Relaxed structures: Zr2PdAu

One point defect at a time was put into Zr2PdAu: Au-on-Pd antisite; Au vacancy. The perfect cell has 32 atoms. Its lattice was held, and the atoms relaxed.

A neutral Au-on-Pd antisite in Zr2PdAu (P4/mmm), 32-atom cell, relaxed in r2SCAN:
{"group": "I4/mmm", "cell": {"a": 8.691, "c": 15.974}, "sites": [["Au", "2a", 0, 0, 0], ["Au", "8f", 0.25, 0.25, 0.25], ["Au", "8h", 0.2486, 0.2486, 0.5], ["Pd", "2b", 0, 0, 0.5], ["Pd", "4c", 0, 0.5, 0], ["Pd", "4d", 0, 0.5, 0.25], ["Pd", "4e", 0, 0, 0.2498], ["Zr", "16n", 0, 0.2491, 0.375], ["Zr", "16n", 0, 0.2518, 0.126]]}

A neutral Au-on-Pd antisite in Zr2PdAu (P4/mmm), 32-atom cell, relaxed in PBEsol:
{"group": "I4/mmm", "cell": {"a": 8.559, "c": 15.974}, "sites": [["Au", "2a", 0, 0, 0], ["Au", "8f", 0.25, 0.25, 0.25], ["Au", "8h", 0.2489, 0.2489, 0.5], ["Pd", "2b", 0, 0, 0.5], ["Pd", "4c", 0, 0.5, 0], ["Pd", "4d", 0, 0.5, 0.25], ["Pd", "4e", 0, 0, 0.2498], ["Zr", "16n", 0, 0.2491, 0.375], ["Zr", "16n", 0, 0.2518, 0.126]]}

A neutral Au vacancy in Zr2PdAu (P4/mmm), 32-atom cell, relaxed in r2SCAN:
{"group": "I4/mmm", "cell": {"a": 8.691, "c": 15.974}, "sites": [["Au", "2b", 0, 0, 0.5], ["Au", "4c", 0, 0.5, 0], ["Au", "4d", 0, 0.5, 0.25], ["Au", "4e", 0, 0, 0.2428], ["Pd", "8f", 0.25, 0.25, 0.25], ["Pd", "8h", 0.2457, 0.2457, 0.5], ["Zr", "16n", 0, 0.2492, 0.3728], ["Zr", "16n", 0, 0.2497, 0.1203]]}

A neutral Au vacancy in Zr2PdAu (P4/mmm), 32-atom cell, relaxed in PBEsol:
{"group": "I4/mmm", "cell": {"a": 8.559, "c": 15.974}, "sites": [["Au", "2a", 0, 0, 0], ["Au", "4c", 0, 0.5, 0], ["Au", "4d", 0, 0.5, 0.25], ["Au", "4e", 0, 0, 0.2544], ["Pd", "8f", 0.25, 0.25, 0.25], ["Pd", "8h", 0.2441, 0.2441, 0], ["Zr", "16n", 0, 0.248, 0.3797], ["Zr", "16n", 0, 0.2507, 0.1269]]}
